Monoclinic Au3Cu4In2 from first principles

Au3Cu4In2 was derived from Au3Ag4In2 (C2/m) by replacing Ag by Cu.

The geometry is from PBEsol (420 eV cutoff) under symmetry constraints. Values from the hybrid HSE06, the machine-learned potential SevenNet-l3i5 and r2SCAN follow a separate relaxation.

Computing times, on virtual CPUs of a shared AMD EPYC server
Method | k-points | One run
PBEsol | 9×9×4 | 72 s on 1 CPU
r2SCAN | 9×9×4 | 50 s on 1 CPU
HSE06 | 9×9×4 | 77 s on 8 CPUs
SevenNet-l3i5 | n/a | under 1 s on 1 CPU
One run is the wall time to compute the 9-atom cell from scratch, at fixed geometry with those k-points, plus any analysis of its bands, orbitals and charges, which differs between methods.

A machine-learned potential finds that this structure, once disturbed, distorts and gains at least 13 meV per atom. PBEsol: This metal's shear constants change too much with the k-mesh or smearing to give. HSE06 tends to make a metal's bands too wide and its moments too large, so a GGA is often nearer to measurement. The density of states is a broadened average over interpolated bands, and can be 20% or more from the value at the Fermi level itself.

{"space_group": "C2/m (No. 12)", "abc_angstrom": [8.42, 4.086, 8.238], "angles": [90, 103.13, 90], "sites": [["Cu", "4i", 0.0007, 0, 0.3391], ["Cu", "4i", 0.3313, 0, 0.1048], ["In", "4i", 0.6656, 0, 0.2204], ["Au", "2a", 0, 0, 0], ["Au", "4i", 0.3347, 0, 0.4298]]}

Property | PBEsol | HSE06 | SevenNet-l3i5 | r2SCAN
Formation energy (eV/atom) | −0.063 | −0.118 | −0.066 | −0.065
Volume per atom (Å³) | 15.33 | 15.94 | 16.15 | 15.65
Bulk modulus (GPa) | 140 | n/a | 110 | 131
Density of states at E_F (states/eV per atom) | 0.29 | 0.24 | n/a | 0.28
Highest phonon at Γ (cm⁻¹) | 184 | n/a | 163 | 177

It has no band gap in PBEsol. It has none in HSE06 either.

At 0 K, PBEsol finds no imaginary vibration at the zone centre, though SevenNet-l3i5 finds a vibration that is very soft or unstable.